Relaxed structures from a DFT study of Bi on Zr's site in ZrO2 (P21/c)

They can include metastable forms and reference structures, such as a clean host or a free molecule. Learned potentials proposed many of the starting structures, and made any amorphous part.

A periodic cell (BiO48Zr23, charge +1), relaxed in r2SCAN:
72
Lattice="6.0144 -5.2253 -5.2696 6.0144 5.2253 -5.2696 3.4302 0 10.5104" pbc="T T T"
O 8.535 0.872 -7.083
Zr 10.234 -0.236 -6.788
Zr 7.33 -2.817 -6.397
Zr 7.356 2.387 -6.383
O 9.078 -1.759 -6.078
O 10.916 1.271 -5.407
O 6.249 -1.257 -5.16
O 11.407 -1.27 -5.167
O 6.245 3.975 -5.152
O 8.076 -3.448 -4.457
O 8.091 1.757 -4.448
Zr 9.856 -2.389 -4.157
Zr 9.845 2.799 -4.19
Zr 12.074 0.218 -3.766
Zr 6.917 0.22 -3.741
O 8.657 -0.866 -3.469
O 5.342 -3.89 -2.76
O 10.496 1.337 -2.772
O 5.336 1.348 -2.743
O 5.816 -1.347 -2.526
O 10.99 -1.344 -2.541
O 5.841 3.875 -2.53
O 7.68 -4.357 -1.805
O 2.504 0.875 -1.808
O 7.669 0.863 -1.823
O 12.815 0.867 -1.843
Zr 14.535 -0.213 -1.575
Zr 4.24 -0.209 -1.527
Zr 9.41 -0.215 -1.549
Zr 6.483 -2.794 -1.097
Zr 6.503 2.375 -1.095
O 3.062 -1.738 -0.82
O 8.226 -1.742 -0.837
O 8.23 3.481 -0.837
O 4.909 1.264 -0.108
O 10.064 1.27 -0.138
O 5.398 -1.274 0.105
O 10.554 -1.268 0.089
O 7.231 -3.474 0.799
O 7.238 1.739 0.812
O 12.393 1.74 0.792
Zr 8.968 -2.383 1.086
Zr 8.975 2.824 1.089
Zr 6.051 0.215 1.524
Zr 11.21 0.216 1.497
Bi 0.913 0.197 1.556
O 7.781 -0.871 1.8
O 12.944 -0.88 1.801
O 2.703 -0.843 1.805
O 7.792 4.359 1.782
O 9.619 -3.873 2.496
O 4.478 1.349 2.523
O 9.639 1.339 2.494
O 4.949 -1.348 2.74
O 10.118 -1.337 2.717
O 10.109 3.879 2.733
O 6.801 0.867 3.443
Zr 8.539 -0.207 3.712
Zr 3.432 -0.224 3.771
Zr 5.626 -2.839 4.143
Zr 5.625 2.397 4.144
O 7.36 -1.745 4.423
O 7.38 3.466 4.423
O 9.195 -3.955 5.112
O 4.045 1.267 5.146
O 9.203 1.284 5.127
O 4.544 -1.27 5.375
O 6.362 1.743 6.07
Zr 8.09 -2.363 6.336
Zr 8.079 2.805 6.351
Zr 5.182 0.219 6.791
O 6.92 -0.861 7.062

A periodic cell (BiO48Zr23, charge -1), relaxed in r2SCAN:
72
Lattice="6.0144 -5.2253 -5.2696 6.0144 5.2253 -5.2696 3.4302 0 10.5104" pbc="T T T"
O 8.498 0.829 -7.062
Zr 10.265 -0.218 -6.8
Zr 7.35 -2.82 -6.382
Zr 7.338 2.388 -6.376
O 9.095 -1.731 -6.116
O 10.931 1.242 -5.348
O 6.164 3.829 -5.288
O 6.265 -1.264 -5.156
O 11.43 -1.27 -5.148
O 8.111 -3.329 -4.476
O 8.082 1.775 -4.428
Zr 9.851 -2.377 -4.177
Zr 9.873 2.791 -4.167
Zr 6.921 0.21 -3.746
Zr 12.071 0.212 -3.74
O 8.688 -0.822 -3.47
O 5.335 1.291 -2.758
O 10.491 1.338 -2.736
O 5.23 -3.802 -2.641
O 5.863 -1.338 -2.525
O 10.979 -1.341 -2.523
O 5.719 3.757 -2.466
O 2.514 0.849 -1.797
O 12.809 0.848 -1.822
O 7.665 0.853 -1.804
O 7.712 -4.358 -1.667
Zr 14.556 -0.227 -1.562
Zr 4.258 -0.238 -1.533
Zr 9.404 -0.219 -1.532
Zr 6.48 -2.835 -1.09
Zr 6.479 2.361 -1.096
O 3.067 -1.756 -0.812
O 8.23 -1.748 -0.83
O 8.228 3.454 -0.834
O 4.909 1.252 -0.112
O 10.062 1.265 -0.118
O 5.407 -1.279 0.103
O 10.546 -1.269 0.105
O 7.228 1.744 0.838
O 12.385 1.752 0.819
O 7.211 -3.442 0.865
Zr 8.973 -2.396 1.094
Zr 8.972 2.819 1.087
Bi 0.96 0.17 1.539
Zr 6.047 0.203 1.539
Zr 11.214 0.215 1.513
O 7.806 -0.852 1.792
O 12.947 -0.854 1.762
O 7.8 4.364 1.782
O 2.846 -0.885 1.866
O 9.649 -3.89 2.469
O 4.485 1.348 2.521
O 9.621 1.345 2.503
O 10.111 -1.347 2.725
O 10.132 3.874 2.694
O 5.072 -1.364 2.766
O 6.806 0.867 3.451
Zr 8.539 -0.224 3.727
Zr 3.433 -0.239 3.772
Zr 5.614 2.394 4.148
Zr 5.645 -2.844 4.161
O 7.352 -1.727 4.442
O 7.293 3.5 4.421
O 9.118 -3.879 5.01
O 9.199 1.234 5.134
O 4.062 1.266 5.159
O 4.541 -1.276 5.37
O 6.376 1.729 6.073
Zr 8.092 2.808 6.34
Zr 8.134 -2.406 6.355
Zr 5.2 0.204 6.785
O 6.938 -0.885 7.069

A periodic cell (BiO48Zr23, atomic moments summing to 0.9 μB), relaxed in r2SCAN:
72
Lattice="6.0144 -5.2253 -5.2696 6.0144 5.2253 -5.2696 3.4302 0 10.5104" pbc="T T T"
O 8.513 0.851 -7.071
Zr 10.251 -0.221 -6.799
Zr 7.339 -2.814 -6.393
Zr 7.345 2.394 -6.384
O 9.091 -1.743 -6.105
O 10.922 1.261 -5.38
O 6.258 -1.253 -5.163
O 11.42 -1.264 -5.16
O 6.201 3.904 -5.226
O 8.093 -3.369 -4.465
O 8.081 1.779 -4.438
Zr 9.853 -2.376 -4.171
Zr 9.857 2.799 -4.183
Zr 12.073 0.221 -3.756
Zr 6.919 0.221 -3.747
O 8.676 -0.832 -3.478
O 5.334 1.325 -2.755
O 10.493 1.346 -2.757
O 5.285 -3.839 -2.7
O 5.842 -1.336 -2.529
O 10.987 -1.334 -2.534
O 5.782 3.819 -2.501
O 2.506 0.865 -1.802
O 7.667 0.866 -1.818
O 12.812 0.864 -1.835
O 7.697 -4.351 -1.742
Zr 14.546 -0.214 -1.573
Zr 4.248 -0.217 -1.534
Zr 9.405 -0.212 -1.546
Zr 6.483 -2.81 -1.099
Zr 6.49 2.374 -1.1
O 3.067 -1.746 -0.825
O 8.228 -1.738 -0.837
O 8.231 3.473 -0.843
O 4.908 1.265 -0.115
O 10.063 1.272 -0.132
O 5.402 -1.27 0.1
O 10.551 -1.262 0.093
O 7.22 -3.451 0.829
O 7.233 1.747 0.821
O 12.387 1.754 0.805
Zr 8.969 -2.384 1.084
Zr 8.973 2.827 1.084
Bi 0.941 0.193 1.544
Zr 6.049 0.217 1.527
Zr 11.212 0.222 1.504
O 2.786 -0.851 1.825
O 7.792 -0.857 1.793
O 12.948 -0.858 1.775
O 7.796 4.368 1.778
O 9.634 -3.877 2.478
O 9.629 1.348 2.495
O 4.482 1.357 2.517
O 10.114 -1.338 2.717
O 10.121 3.881 2.708
O 5.009 -1.35 2.751
O 6.803 0.872 3.444
Zr 8.538 -0.21 3.716
Zr 3.435 -0.226 3.768
Zr 5.619 2.402 4.142
Zr 5.638 -2.836 4.15
O 7.356 -1.73 4.429
O 7.338 3.485 4.415
O 9.154 -3.909 5.055
O 4.053 1.27 5.147
O 9.198 1.265 5.127
O 4.543 -1.267 5.369
O 6.366 1.744 6.07
Zr 8.115 -2.38 6.343
Zr 8.085 2.812 6.343
Zr 5.193 0.217 6.786
O 6.932 -0.866 7.06

A periodic cell (BiO96Zr47, charge +1), relaxed in r2SCAN:
144
Lattice="-4.2916 10.4506 -5.2504 -4.2916 -10.4506 -5.2504 -6.8758 0 10.5295" pbc="T T T"
Bi -7.676 0.196 -8.945
O -8.76 -1.343 -7.758
O -6.93 -4.353 -7.049
O -6.919 0.871 -7.032
Zr -10.381 -0.222 -6.74
Zr -8.099 -2.838 -6.324
Zr -8.12 2.43 -6.315
O -6.37 -1.733 -6.067
O -6.382 3.486 -6.059
O -4.539 -9.18 -5.379
O -4.535 -3.953 -5.363
O -9.692 1.275 -5.362
O -4.54 1.273 -5.353
O -4.535 6.511 -5.363
O -9.211 -1.268 -5.129
O -7.359 -3.481 -4.417
O -7.362 1.75 -4.422
O -7.374 6.969 -4.421
Zr -5.647 -7.589 -4.155
Zr -10.784 -2.394 -4.127
Zr -5.623 -2.391 -4.14
Zr -5.628 2.845 -4.134
Zr -5.663 8.037 -4.139
Zr -8.555 -5.005 -3.713
Zr -3.389 -5.008 -3.722
Zr -8.543 0.218 -3.716
Zr -3.396 0.229 -3.719
Zr -8.557 5.442 -3.703
Zr -3.395 5.454 -3.719
O -6.816 -6.085 -3.436
O -11.966 -0.868 -3.423
O -6.807 -0.866 -3.438
O -6.815 4.363 -3.431
O -4.964 -9.108 -2.738
O -10.121 -3.877 -2.721
O -4.968 -3.88 -2.732
O -10.12 1.342 -2.725
O -4.971 1.355 -2.728
O -4.973 6.586 -2.722
O -4.496 -6.577 -2.499
O -9.638 -1.34 -2.497
O -4.482 -1.341 -2.502
O -9.642 3.88 -2.491
O -4.487 3.892 -2.501
O -7.797 -4.353 -1.793
O -2.643 -4.356 -1.8
O -12.955 0.871 -1.781
O -7.795 0.869 -1.795
O -2.645 0.877 -1.805
O -7.8 6.101 -1.789
Zr -6.068 -5.438 -1.508
Zr -11.214 -0.212 -1.503
Zr -6.059 -0.216 -1.512
Zr -6.067 5.012 -1.506
Zr -8.969 -2.823 -1.088
Zr -3.829 -2.832 -1.099
Zr -8.973 2.391 -1.085
Zr -3.834 2.401 -1.091
Zr -8.987 7.62 -1.082
O -7.243 -6.967 -0.802
O -2.073 -1.753 -0.814
O -12.396 -1.742 -0.795
O -7.237 -1.741 -0.804
O -7.243 3.482 -0.803
O -2.089 3.485 -0.817
O -7.247 8.707 -0.8
O -10.55 -3.953 -0.094
O -5.401 -3.957 -0.102
O -10.554 1.273 -0.088
O -5.399 1.269 -0.1
O -10.554 6.492 -0.09
O -5.396 6.496 -0.097
O -10.067 -6.491 0.132
O -4.918 -6.493 0.131
O -10.065 -1.268 0.132
O -4.909 -1.267 0.128
O -10.067 3.955 0.142
O -4.918 3.958 0.127
O -8.228 -8.71 0.839
O -8.224 -3.479 0.837
O -8.226 1.742 0.839
O -3.069 1.746 0.826
O -13.395 1.776 0.843
O -8.227 6.971 0.84
O -13.379 -3.466 0.851
Zr -6.498 -7.624 1.122
Zr -11.622 -2.423 1.105
Zr -6.489 -2.391 1.12
Zr -11.617 2.84 1.142
Zr -6.492 2.83 1.119
Zr -9.398 -5.008 1.542
Zr -9.406 0.22 1.545
Zr -4.255 0.221 1.536
Zr -9.4 5.446 1.543
O -7.674 -6.101 1.833
O -7.675 -0.868 1.827
O -2.512 -0.868 1.83
O -12.76 -0.848 1.836
O -12.822 4.352 1.84
O -7.669 4.357 1.826
O -10.976 -3.885 2.532
O -5.837 -3.883 2.533
O -5.826 1.344 2.529
O -10.983 1.35 2.547
O -10.977 6.567 2.538
O -10.499 -6.566 2.757
O -10.512 -1.347 2.767
O -5.345 -1.341 2.757
O -10.494 3.886 2.766
O -5.345 3.882 2.755
O -10.506 9.103 2.773
O -8.657 -4.364 3.47
O -8.662 0.867 3.471
O -3.5 0.875 3.46
O -8.65 6.094 3.468
Zr -6.914 5.005 3.743
Zr -12.07 -5.436 3.751
Zr -6.924 -5.449 3.755
Zr -12.024 -0.219 3.797
Zr -6.923 -0.217 3.75
Zr -12.074 5.014 3.756
Zr -9.841 -8.043 4.149
Zr -9.83 -2.839 4.177
Zr -9.832 2.402 4.178
Zr -4.689 2.4 4.169
Zr -9.822 7.609 4.165
O -8.104 -6.979 4.472
O -8.103 -1.748 4.455
O -8.101 3.485 4.453
O -6.261 1.272 5.158
O -10.935 -6.489 5.389
O -10.917 -1.263 5.401
O -5.78 -1.269 5.39
O -10.932 3.969 5.398
O -10.936 9.195 5.396
O -9.085 -3.486 6.098
O -9.09 1.751 6.098
Zr -7.353 -2.396 6.378
Zr -7.356 2.838 6.372
Zr -5.118 0.217 6.797
O -8.54 -0.865 7.08
O -8.537 4.368 7.081
O -6.698 1.35 7.783
Zr -7.801 -0.213 8.982

A periodic cell (BiO96Zr47, charge -1), relaxed in r2SCAN:
144
Lattice="-4.2916 10.4506 -5.2504 -4.2916 -10.4506 -5.2504 -6.8758 0 10.5295" pbc="T T T"
Bi -7.631 0.17 -8.969
O -8.884 -1.46 -7.698
O -6.928 -4.363 -7.058
O -6.885 0.882 -6.917
Zr -10.355 -0.219 -6.756
Zr -8.117 -2.859 -6.338
Zr -8.126 2.392 -6.324
O -6.374 -1.759 -6.075
O -6.38 3.49 -6.058
O -4.615 -9.097 -5.486
O -4.529 -3.951 -5.368
O -4.537 6.451 -5.367
O -9.695 1.251 -5.308
O -4.512 1.27 -5.345
O -9.206 -1.276 -5.106
O -7.362 -3.489 -4.409
O -7.384 1.775 -4.376
O -7.379 6.96 -4.429
Zr -5.628 -2.397 -4.151
Zr -5.653 8.035 -4.159
Zr -5.61 -7.63 -4.149
Zr -10.776 -2.395 -4.13
Zr -5.627 2.83 -4.143
Zr -8.537 -5.021 -3.716
Zr -3.381 -5.005 -3.727
Zr -8.549 0.216 -3.706
Zr -3.389 0.223 -3.722
Zr -8.545 5.435 -3.718
Zr -3.388 5.438 -3.734
O -6.801 -6.101 -3.438
O -11.95 -0.869 -3.42
O -6.809 -0.865 -3.447
O -6.807 4.36 -3.439
O -10.11 -3.887 -2.728
O -4.97 -3.882 -2.742
O -10.125 1.342 -2.702
O -4.978 1.339 -2.736
O -4.972 6.519 -2.749
O -5.084 -9.023 -2.625
O -4.45 -6.548 -2.513
O -9.636 -1.351 -2.487
O -4.492 -1.348 -2.517
O -9.624 3.874 -2.503
O -4.481 3.866 -2.512
O -7.79 -4.374 -1.792
O -2.638 -4.354 -1.803
O -7.8 0.847 -1.776
O -12.951 0.854 -1.772
O -2.654 0.867 -1.814
O -7.792 6.088 -1.792
Zr -6.05 -5.457 -1.523
Zr -11.214 -0.226 -1.491
Zr -6.054 -0.221 -1.52
Zr -6.054 5 -1.522
Zr -8.962 -2.84 -1.094
Zr -3.837 -2.836 -1.108
Zr -8.971 2.386 -1.083
Zr -3.819 2.392 -1.096
Zr -8.967 7.619 -1.086
O -7.229 -6.985 -0.813
O -12.393 -1.753 -0.793
O -7.231 -1.759 -0.821
O -2.166 -1.715 -0.822
O -7.233 3.465 -0.818
O -2.111 3.509 -0.817
O -7.249 8.705 -0.792
O -10.529 -3.977 -0.104
O -5.408 -3.97 -0.108
O -10.544 1.262 -0.083
O -5.398 1.263 -0.11
O -10.54 6.496 -0.093
O -5.398 6.484 -0.104
O -10.053 -6.501 0.129
O -4.914 -6.499 0.122
O -10.048 -1.281 0.131
O -4.923 -1.271 0.119
O -10.036 3.965 0.126
O -4.914 3.955 0.119
O -8.221 -8.702 0.843
O -8.221 -3.478 0.837
O -8.222 1.743 0.842
O -3.078 1.754 0.83
O -13.352 1.897 0.811
O -8.218 6.966 0.842
O -13.382 -3.466 0.854
Zr -6.483 -7.63 1.121
Zr -11.6 -2.429 1.122
Zr -6.484 -2.398 1.111
Zr -11.617 2.848 1.113
Zr -6.484 2.823 1.109
Zr -9.387 -5.018 1.539
Zr -4.247 0.214 1.526
Zr -9.394 5.443 1.549
Zr -9.405 0.21 1.553
O -7.649 -6.084 1.804
O -7.651 -0.86 1.809
O -2.521 -0.86 1.802
O -12.785 4.401 1.814
O -7.657 4.354 1.814
O -12.608 -0.873 1.871
O -10.965 -3.896 2.533
O -5.818 -3.882 2.52
O -5.827 1.344 2.515
O -10.967 6.575 2.536
O -10.962 1.354 2.551
O -5.337 -1.354 2.745
O -5.334 3.872 2.748
O -10.479 9.106 2.726
O -10.489 -6.567 2.754
O -10.392 -1.364 2.791
O -10.479 3.887 2.768
O -8.635 -4.358 3.458
O -3.533 0.835 3.473
O -8.638 0.866 3.47
O -8.641 6.074 3.471
Zr -6.897 -5.439 3.739
Zr -6.905 -0.22 3.737
Zr -6.909 4.997 3.737
Zr -12.071 -5.446 3.755
Zr -12.024 -0.233 3.789
Zr -12.073 4.996 3.753
Zr -9.827 -8.043 4.158
Zr -9.811 -2.843 4.177
Zr -9.825 2.394 4.176
Zr -4.675 2.387 4.158
Zr -9.842 7.614 4.165
O -8.062 -6.955 4.41
O -8.084 3.471 4.445
O -8.074 -1.751 4.451
O -6.246 1.266 5.141
O -11.026 9.05 5.255
O -10.926 -6.471 5.38
O -10.919 -1.271 5.399
O -5.758 -1.267 5.371
O -10.913 3.939 5.392
O -9.074 -3.472 6.102
O -9.068 1.739 6.097
Zr -7.334 -2.391 6.37
Zr -7.339 2.827 6.37
Zr -5.106 0.213 6.787
O -8.53 -0.869 7.074
O -8.523 4.354 7.076
O -6.67 1.338 7.746
Zr -7.785 -0.225 8.99

A periodic cell (BiO96Zr47, atomic moments summing to 0.9 μB), relaxed in r2SCAN:
144
Lattice="-4.2916 10.4506 -5.2504 -4.2916 -10.4506 -5.2504 -6.8758 0 10.5295" pbc="T T T"
Bi -7.649 0.188 -8.955
O -8.825 -1.405 -7.726
O -6.93 -4.359 -7.054
O -6.9 0.874 -6.971
Zr -10.365 -0.22 -6.746
Zr -8.11 -2.847 -6.333
Zr -8.123 2.41 -6.32
O -6.37 -1.746 -6.072
O -6.38 3.489 -6.059
O -4.579 -9.132 -5.44
O -4.53 -3.95 -5.366
O -4.534 6.481 -5.364
O -9.693 1.263 -5.331
O -4.523 1.272 -5.35
O -9.206 -1.27 -5.114
O -7.36 -3.484 -4.415
O -7.372 1.76 -4.4
O -7.378 6.963 -4.426
Zr -5.626 -7.611 -4.152
Zr -10.777 -2.394 -4.128
Zr -5.625 -2.394 -4.146
Zr -5.628 2.837 -4.139
Zr -5.658 8.034 -4.146
Zr -8.545 -5.011 -3.715
Zr -3.382 -5.006 -3.726
Zr -8.544 0.217 -3.708
Zr -3.39 0.228 -3.72
Zr -8.551 5.438 -3.711
Zr -3.389 5.443 -3.728
O -6.808 -6.092 -3.439
O -11.957 -0.867 -3.422
O -6.807 -0.866 -3.442
O -6.812 4.36 -3.435
O -5.023 -9.065 -2.678
O -10.114 -3.882 -2.723
O -4.967 -3.88 -2.739
O -10.121 1.342 -2.713
O -4.973 1.347 -2.731
O -4.97 6.546 -2.737
O -4.472 -6.561 -2.507
O -9.635 -1.345 -2.491
O -4.487 -1.343 -2.509
O -9.63 3.876 -2.496
O -4.484 3.879 -2.508
O -7.791 -4.362 -1.794
O -2.639 -4.354 -1.801
O -12.952 0.862 -1.776
O -7.795 0.861 -1.785
O -2.651 0.872 -1.809
O -7.795 6.094 -1.791
Zr -6.057 -5.448 -1.517
Zr -11.212 -0.219 -1.498
Zr -6.056 -0.218 -1.515
Zr -6.059 5.005 -1.515
Zr -8.964 -2.83 -1.091
Zr -3.833 -2.834 -1.104
Zr -8.971 2.388 -1.083
Zr -3.825 2.398 -1.093
Zr -8.975 7.619 -1.084
O -7.236 -6.974 -0.806
O -12.392 -1.746 -0.791
O -7.233 -1.748 -0.812
O -2.116 -1.739 -0.822
O -7.238 3.476 -0.809
O -2.099 3.497 -0.819
O -7.247 8.705 -0.795
O -10.537 -3.964 -0.1
O -5.404 -3.963 -0.106
O -10.547 1.267 -0.086
O -5.397 1.266 -0.104
O -10.544 6.494 -0.091
O -5.396 6.49 -0.1
O -10.057 -6.495 0.129
O -4.915 -6.497 0.127
O -10.054 -1.273 0.131
O -4.914 -1.268 0.123
O -10.049 3.963 0.135
O -4.915 3.957 0.124
O -8.222 -8.706 0.841
O -8.22 -3.48 0.835
O -8.222 1.741 0.84
O -3.075 1.751 0.828
O -13.374 1.85 0.827
O -8.22 6.97 0.842
O -13.38 -3.462 0.857
Zr -6.489 -7.626 1.122
Zr -11.605 -2.429 1.114
Zr -6.485 -2.393 1.115
Zr -11.614 2.847 1.129
Zr -6.487 2.826 1.113
Zr -9.39 -5.013 1.54
Zr -9.403 0.215 1.549
Zr -4.249 0.218 1.532
Zr -9.396 5.447 1.548
O -7.661 -6.093 1.82
O -7.663 -0.866 1.818
O -2.516 -0.864 1.816
O -12.801 4.38 1.828
O -7.661 4.356 1.82
O -12.672 -0.858 1.853
O -10.967 -3.891 2.533
O -5.826 -3.881 2.526
O -5.825 1.344 2.522
O -10.969 1.353 2.549
O -10.971 6.573 2.537
O -10.491 9.105 2.748
O -10.494 -6.565 2.754
O -10.453 -1.355 2.781
O -5.34 -1.348 2.751
O -10.484 3.889 2.767
O -5.338 3.877 2.751
O -8.643 -4.361 3.463
O -8.649 0.867 3.471
O -3.515 0.856 3.467
O -8.644 6.087 3.473
Zr -6.907 -5.444 3.747
Zr -6.913 -0.219 3.742
Zr -6.909 5.002 3.741
Zr -12.071 -5.44 3.753
Zr -12.019 -0.225 3.797
Zr -12.071 5.007 3.755
Zr -9.832 -8.039 4.151
Zr -9.818 -2.841 4.176
Zr -9.826 2.4 4.176
Zr -4.681 2.392 4.163
Zr -9.833 7.614 4.166
O -8.08 -6.963 4.441
O -8.091 3.479 4.447
O -8.087 -1.748 4.452
O -6.252 1.268 5.148
O -10.986 9.12 5.325
O -10.93 -6.477 5.384
O -10.915 -1.267 5.401
O -5.767 -1.267 5.379
O -10.923 3.953 5.395
O -9.077 -3.479 6.099
O -9.077 1.747 6.097
Zr -7.341 -2.392 6.373
Zr -7.344 2.833 6.368
Zr -5.11 0.216 6.79
O -8.533 -0.865 7.073
O -8.527 4.362 7.076
O -6.68 1.345 7.761
Zr -7.792 -0.217 8.984

A periodic cell (BiO48Zr23, charge +1), relaxed in HSE06:
72
Lattice="6.0144 -5.2253 -5.2696 6.0144 5.2253 -5.2696 3.4302 0 10.5104" pbc="T T T"
O 8.544 0.881 -7.096
Zr 10.23 -0.237 -6.786
Zr 7.331 -2.819 -6.395
Zr 7.361 2.385 -6.38
O 9.069 -1.753 -6.063
O 10.926 1.274 -5.415
O 6.238 -1.257 -5.155
O 11.393 -1.273 -5.161
O 6.246 3.99 -5.131
O 8.078 -3.478 -4.465
O 8.1 1.746 -4.461
Zr 9.849 -2.391 -4.158
Zr 9.841 2.801 -4.195
Zr 12.076 0.217 -3.765
Zr 6.919 0.218 -3.74
O 8.647 -0.879 -3.455
O 5.366 -3.9 -2.778
O 10.507 1.337 -2.78
O 5.347 1.349 -2.75
O 5.803 -1.349 -2.518
O 10.977 -1.345 -2.535
O 5.838 3.886 -2.525
O 12.822 0.878 -1.857
O 7.682 -4.353 -1.829
O 2.512 0.885 -1.822
O 7.676 0.872 -1.836
Zr 9.406 -0.217 -1.552
Zr 14.533 -0.211 -1.578
Zr 4.236 -0.209 -1.529
Zr 6.486 -2.795 -1.091
Zr 6.508 2.376 -1.094
O 3.056 -1.731 -0.808
O 8.218 -1.735 -0.824
O 8.223 3.491 -0.824
O 4.92 1.266 -0.116
O 10.074 1.27 -0.144
O 5.388 -1.274 0.111
O 10.543 -1.267 0.096
O 7.24 -3.484 0.786
O 7.246 1.731 0.798
O 12.401 1.731 0.779
Zr 8.966 -2.383 1.083
Zr 8.973 2.827 1.088
Zr 6.054 0.216 1.525
Zr 11.213 0.218 1.499
Bi 0.915 0.196 1.556
O 2.674 -0.853 1.817
O 7.775 -0.879 1.813
O 12.937 -0.889 1.818
O 7.782 4.349 1.797
O 9.631 -3.873 2.489
O 4.489 1.347 2.515
O 9.651 1.34 2.487
O 4.933 -1.348 2.745
O 10.106 -1.336 2.724
O 10.098 3.878 2.744
O 6.81 0.878 3.428
Zr 8.537 -0.206 3.711
Zr 3.433 -0.223 3.773
Zr 5.627 -2.839 4.147
Zr 5.629 2.397 4.147
O 7.351 -1.734 4.435
O 7.376 3.477 4.438
O 9.207 -3.956 5.107
O 4.058 1.269 5.14
O 9.215 1.288 5.122
O 4.532 -1.271 5.383
O 6.372 1.736 6.058
Zr 8.087 -2.361 6.329
Zr 8.079 2.808 6.35
Zr 5.185 0.219 6.792
O 6.913 -0.87 7.074

A periodic cell (BiO48Zr23, charge -1), relaxed in HSE06:
72
Lattice="6.0144 -5.2253 -5.2696 6.0144 5.2253 -5.2696 3.4302 0 10.5104" pbc="T T T"
O 8.504 0.839 -7.074
Zr 10.263 -0.218 -6.803
Zr 7.354 -2.821 -6.376
Zr 7.338 2.387 -6.374
O 9.089 -1.721 -6.103
O 10.94 1.243 -5.35
O 6.154 3.824 -5.287
O 6.254 -1.266 -5.146
O 11.419 -1.27 -5.137
O 8.124 -3.347 -4.485
O 8.087 1.766 -4.441
Zr 9.846 -2.372 -4.18
Zr 9.866 2.792 -4.168
Zr 6.92 0.211 -3.741
Zr 12.075 0.213 -3.735
O 8.677 -0.832 -3.456
O 5.344 1.291 -2.765
O 10.501 1.339 -2.742
O 5.241 -3.801 -2.644
O 5.852 -1.337 -2.517
O 10.967 -1.34 -2.515
O 5.711 3.759 -2.459
O 2.521 0.859 -1.808
O 7.671 0.866 -1.817
O 12.816 0.858 -1.834
O 7.722 -4.345 -1.69
Zr 14.552 -0.228 -1.56
Zr 4.253 -0.238 -1.539
Zr 9.398 -0.22 -1.536
Zr 6.484 -2.838 -1.087
Zr 6.479 2.363 -1.094
O 3.059 -1.747 -0.802
O 8.222 -1.738 -0.817
O 8.221 3.463 -0.824
O 4.918 1.251 -0.118
O 10.073 1.265 -0.126
O 5.394 -1.28 0.109
O 10.534 -1.269 0.112
O 7.235 1.734 0.823
O 12.39 1.743 0.806
O 7.219 -3.452 0.852
Zr 8.969 -2.397 1.091
Zr 8.967 2.819 1.083
Bi 0.971 0.17 1.546
Zr 6.055 0.202 1.541
Zr 11.217 0.217 1.517
O 7.8 -0.863 1.805
O 12.94 -0.861 1.774
O 7.793 4.352 1.798
O 2.839 -0.892 1.872
O 9.66 -3.891 2.463
O 4.498 1.349 2.511
O 9.632 1.345 2.495
O 10.103 -1.35 2.731
O 10.122 3.874 2.697
O 5.064 -1.362 2.772
O 6.816 0.877 3.437
Zr 8.537 -0.227 3.724
Zr 3.43 -0.238 3.767
Zr 5.651 -2.842 4.162
Zr 5.619 2.394 4.151
O 7.284 3.506 4.433
O 7.346 -1.717 4.457
O 9.132 -3.88 5.007
O 9.207 1.23 5.127
O 4.075 1.266 5.15
O 4.528 -1.274 5.374
O 6.385 1.721 6.062
Zr 8.09 2.811 6.338
Zr 8.13 -2.409 6.354
Zr 5.203 0.205 6.788
O 6.931 -0.894 7.08

A periodic cell (BiO48Zr23, net moment 1 μB), relaxed in HSE06:
72
Lattice="6.0144 -5.2253 -5.2696 6.0144 5.2253 -5.2696 3.4302 0 10.5104" pbc="T T T"
O 8.52 0.849 -7.076
Zr 10.25 -0.231 -6.793
Zr 7.342 -2.822 -6.386
Zr 7.349 2.384 -6.374
O 9.087 -1.748 -6.087
O 10.933 1.254 -5.379
O 6.198 3.899 -5.212
O 6.247 -1.262 -5.15
O 11.408 -1.273 -5.146
O 8.095 -3.394 -4.467
O 8.088 1.762 -4.441
Zr 9.851 -2.384 -4.167
Zr 9.856 2.79 -4.179
Zr 6.92 0.211 -3.737
Zr 12.076 0.211 -3.747
O 8.669 -0.849 -3.459
O 5.345 1.314 -2.754
O 10.504 1.335 -2.757
O 5.303 -3.852 -2.703
O 5.831 -1.347 -2.516
O 10.974 -1.346 -2.522
O 5.774 3.81 -2.486
O 2.512 0.861 -1.805
O 7.67 0.858 -1.818
O 12.816 0.858 -1.838
O 7.7 -4.359 -1.747
Zr 14.544 -0.222 -1.569
Zr 4.246 -0.227 -1.53
Zr 9.404 -0.22 -1.541
Zr 6.485 -2.818 -1.087
Zr 6.493 2.366 -1.091
O 3.065 -1.753 -0.809
O 8.226 -1.747 -0.824
O 8.229 3.466 -0.827
O 4.919 1.255 -0.113
O 10.074 1.263 -0.131
O 5.393 -1.28 0.112
O 10.541 -1.272 0.105
O 7.227 -3.466 0.826
O 7.237 1.735 0.819
O 12.392 1.739 0.801
Zr 8.968 -2.393 1.089
Zr 8.97 2.818 1.088
Zr 6.053 0.207 1.536
Zr 11.215 0.212 1.512
Bi 0.951 0.18 1.556
O 2.774 -0.868 1.841
O 7.79 -0.869 1.808
O 12.943 -0.873 1.793
O 7.792 4.354 1.793
O 9.646 -3.885 2.477
O 4.493 1.347 2.518
O 9.642 1.339 2.495
O 10.104 -1.346 2.729
O 10.111 3.871 2.722
O 4.997 -1.358 2.763
O 6.808 0.868 3.44
Zr 8.536 -0.219 3.721
Zr 3.436 -0.234 3.775
Zr 5.64 -2.845 4.159
Zr 5.624 2.393 4.152
O 7.351 -1.735 4.444
O 7.337 3.48 4.431
O 9.163 -3.914 5.052
O 4.066 1.262 5.148
O 9.21 1.257 5.127
O 4.533 -1.277 5.382
O 6.373 1.731 6.068
Zr 8.112 -2.389 6.345
Zr 8.086 2.804 6.348
Zr 5.196 0.208 6.794
O 6.927 -0.88 7.077
